Relaxed structures: Au3Al2

One point defect at a time was put into Au3Al2: Au vacancy (12-fold site); Al-on-Au antisite (12-fold site); Au interstitial. The perfect cell has 35 atoms. Its lattice was held, and the atoms relaxed.

Au3Al2 (R-3m), relaxed in PBEsol:
{"group": "R-3m", "cell": {"a": 3.052, "c": 30.899}, "sites": [["Al", "6c", 0, 0, 0.399], ["Au", "3a", 0, 0, 0], ["Au", "6c", 0, 0, 0.2046]]}

A neutral Au vacancy (12-fold site) in Au3Al2 (R-3m), 35-atom cell, relaxed in r2SCAN:
{"group": "R3", "cell": {"a": 8.188, "c": 30.726}, "sites": [["Al", "3a", 0, 0, 0.2566], ["Al", "3a", 0, 0, 0.4568], ["Al", "9b", 0.0471, 0.2371, 0.9222], ["Al", "9b", 0.0516, 0.2573, 0.1264], ["Al", "9b", 0.1393, 0.7088, 0.457], ["Al", "9b", 0.147, 0.7208, 0.257], ["Au", "3a", 0, 0, 0.6532], ["Au", "3a", 0, 0, 0.8562], ["Au", "9b", 0.0432, 0.2368, 0.3192], ["Au", "9b", 0.0537, 0.25, 0.7286], ["Au", "9b", 0.0585, 0.2383, 0.5245], ["Au", "9b", 0.1382, 0.722, 0.0621], ["Au", "9b", 0.1442, 0.7131, 0.6519], ["Au", "9b", 0.1461, 0.7141, 0.8563]]}

A neutral Au vacancy (12-fold site) in Au3Al2 (R-3m), 35-atom cell, relaxed in PBEsol:
{"group": "R3", "cell": {"a": 8.074, "c": 30.899}, "sites": [["Al", "3a", 0, 0, 0.114], ["Al", "3a", 0, 0, 0.3142], ["Al", "9b", 0.0446, 0.2361, 0.7799], ["Al", "9b", 0.0475, 0.2375, 0.9818], ["Al", "9b", 0.1431, 0.7152, 0.3142], ["Al", "9b", 0.1458, 0.7152, 0.1138], ["Au", "3a", 0, 0, 0.5111], ["Au", "3a", 0, 0, 0.7134], ["Au", "9b", 0.0472, 0.2392, 0.1768], ["Au", "9b", 0.0488, 0.2379, 0.3803], ["Au", "9b", 0.0558, 0.2488, 0.5855], ["Au", "9b", 0.1407, 0.7211, 0.9187], ["Au", "9b", 0.1419, 0.7144, 0.7151], ["Au", "9b", 0.1427, 0.7106, 0.51]]}

A neutral Al-on-Au antisite (12-fold site) in Au3Al2 (R-3m), 35-atom cell, relaxed in r2SCAN:
{"group": "R3", "cell": {"a": 8.188, "c": 30.726}, "sites": [["Al", "3a", 0, 0, 0.0527], ["Al", "3a", 0, 0, 0.256], ["Al", "3a", 0, 0, 0.4577], ["Al", "9b", 0.0457, 0.2363, 0.923], ["Al", "9b", 0.0461, 0.2315, 0.1262], ["Al", "9b", 0.1443, 0.7127, 0.2562], ["Al", "9b", 0.1454, 0.7189, 0.4577], ["Au", "3a", 0, 0, 0.6535], ["Au", "3a", 0, 0, 0.8565], ["Au", "9b", 0.0471, 0.238, 0.5234], ["Au", "9b", 0.0519, 0.2383, 0.3184], ["Au", "9b", 0.0578, 0.2486, 0.7294], ["Au", "9b", 0.1408, 0.7149, 0.8582], ["Au", "9b", 0.1429, 0.7131, 0.6529], ["Au", "9b", 0.1446, 0.7238, 0.0625]]}

A neutral Al-on-Au antisite (12-fold site) in Au3Al2 (R-3m), 35-atom cell, relaxed in PBEsol:
{"group": "R3", "cell": {"a": 8.074, "c": 30.899}, "sites": [["Al", "3a", 0, 0, 0.1134], ["Al", "3a", 0, 0, 0.315], ["Al", "3a", 0, 0, 0.91], ["Al", "9b", 0.0462, 0.2366, 0.7802], ["Al", "9b", 0.0463, 0.233, 0.983], ["Al", "9b", 0.1438, 0.7169, 0.3149], ["Al", "9b", 0.1447, 0.7141, 0.1133], ["Au", "3a", 0, 0, 0.5108], ["Au", "3a", 0, 0, 0.7138], ["Au", "9b", 0.0478, 0.2385, 0.3807], ["Au", "9b", 0.051, 0.2385, 0.1763], ["Au", "9b", 0.0554, 0.2461, 0.586], ["Au", "9b", 0.1417, 0.7149, 0.7152], ["Au", "9b", 0.1423, 0.7136, 0.5103], ["Au", "9b", 0.1444, 0.7223, 0.9191]]}

A neutral Au interstitial in Au3Al2 (R-3m), 35-atom cell, relaxed in r2SCAN:
{"group": "P-1", "cell": {"a": 8.188, "b": 8.188, "c": 11.28, "alpha": 68.72, "beta": 68.72, "gamma": 60.0}, "sites": [["Al", "2i", 0.0305, 0.8044, 0.6979], ["Al", "2i", 0.08, 0.857, 0.241], ["Al", "2i", 0.1674, 0.3919, 0.6867], ["Al", "2i", 0.2643, 0.2847, 0.2927], ["Al", "2i", 0.3191, 0.9517, 0.7009], ["Al", "2i", 0.4118, 0.8912, 0.3087], ["Al", "2i", 0.4847, 0.5306, 0.6961], ["Au", "2i", 0.0628, 0.4551, 0.1152], ["Au", "2i", 0.0906, 0.1322, 0.904], ["Au", "2i", 0.1274, 0.0786, 0.5089], ["Au", "2i", 0.1299, 0.5525, 0.4022], ["Au", "2i", 0.2098, 0.7001, 0.8809], ["Au", "2i", 0.2608, 0.0485, 0.1093], ["Au", "2i", 0.3028, 0.6511, 0.5184], ["Au", "2i", 0.3423, 0.5829, 0.1164], ["Au", "2i", 0.3612, 0.2934, 0.8718], ["Au", "2i", 0.4203, 0.2002, 0.5071], ["Au", "2i", 0.47, 0.8313, 0.8993]]}

A neutral Au interstitial in Au3Al2 (R-3m), 35-atom cell, relaxed in PBEsol:
{"group": "P-1", "cell": {"a": 8.074, "b": 8.074, "c": 11.306, "alpha": 69.08, "beta": 69.08, "gamma": 60.0}, "sites": [["Al", "2i", 0.0312, 0.8045, 0.6981], ["Al", "2i", 0.0862, 0.8537, 0.241], ["Al", "2i", 0.1681, 0.3925, 0.6865], ["Al", "2i", 0.264, 0.2865, 0.292], ["Al", "2i", 0.3164, 0.9539, 0.7006], ["Al", "2i", 0.4103, 0.8908, 0.3077], ["Al", "2i", 0.4852, 0.528, 0.6967], ["Au", "2i", 0.0617, 0.4557, 0.1141], ["Au", "2i", 0.0873, 0.1329, 0.9052], ["Au", "2i", 0.1259, 0.0819, 0.508], ["Au", "2i", 0.1305, 0.5529, 0.4048], ["Au", "2i", 0.2076, 0.7011, 0.8821], ["Au", "2i", 0.2626, 0.0509, 0.1066], ["Au", "2i", 0.3044, 0.6546, 0.5175], ["Au", "2i", 0.3435, 0.5801, 0.1151], ["Au", "2i", 0.3617, 0.2929, 0.8745], ["Au", "2i", 0.4217, 0.1992, 0.5066], ["Au", "2i", 0.4666, 0.8317, 0.8994]]}
